Crystal record: PdCu4Zn5 (P4/mmm)

The starting structure is a calculated one from the Alexandria database (agm006039020).

How was it computed?
Our DFT code relaxed the cell in r2SCAN, with our DFT code's soft PAW datasets, plane waves to 500 eV, Gaussian smearing of 0.1 eV. A copy was also relaxed with PBEsol (our DFT code) and the machine-learned potential MACE-MPA-0.

Computing times, on virtual CPUs of a shared AMD EPYC server
Method | k-points | One run
r2SCAN (our DFT code) | 11×11×2 | 59 s on 1 CPU
r2SCAN (VASP) | 11×11×2 | not given
PBEsol (our DFT code) | 11×11×2 | 41 s on 1 CPU
r2SCAN+D3(BJ) (our DFT code) | 11×11×2 | 92 s on 1 CPU
HSE06 (our DFT code) | 10×10×2 | 70 s on 6 CPUs
MACE-MPA-0 | n/a | under 1 s on 1 CPU
One run is the wall time to compute the 10-atom cell from scratch, at fixed geometry with those k-points, plus any analysis of its bands, orbitals and charges, which differs between methods.

The density of states is a broadened average over interpolated bands, and can be 20% or more from the value at the Fermi level itself.

Where are the atoms?
The crystal is tetragonal (P4/mmm). Its primitive cell in fractional coordinates:
a, b, c = 2.959, 2.959, 14.559 Å; α, β, γ = 90°, 90°, 90°
Cu 0 0 0.2071
Cu 0 0 0.7929
Cu 0 0 0.4021
Cu 0 0 0.5979
Zn 0.5 0.5 0.5
Zn 0.5 0.5 0.1087
Zn 0.5 0.5 0.8913
Zn 0.5 0.5 0.3045
Zn 0.5 0.5 0.6955
Pd 0 0 0

What is known of its stability?
At 0 K, PBEsol finds no imaginary vibration at the zone centre.

What does the calculation predict?
Formation energy (eV/atom): r2SCAN gives −0.197, PBEsol gives −0.189, MACE-MPA-0 gives −0.183
Volume per atom (Å³): r2SCAN gives 12.75, PBEsol gives 12.59, MACE-MPA-0 gives 13.33
Bulk modulus (GPa): PBEsol gives 142, MACE-MPA-0 gives 114
Density of states at E_F (states/eV per atom): r2SCAN gives 0.28, PBEsol gives 0.29
Shear modulus (GPa): PBEsol gives 35, MACE-MPA-0 gives 34
Highest phonon at Γ (cm⁻¹): PBEsol gives 209, MACE-MPA-0 gives 185

It has no band gap in r2SCAN. It has none in HSE06 either.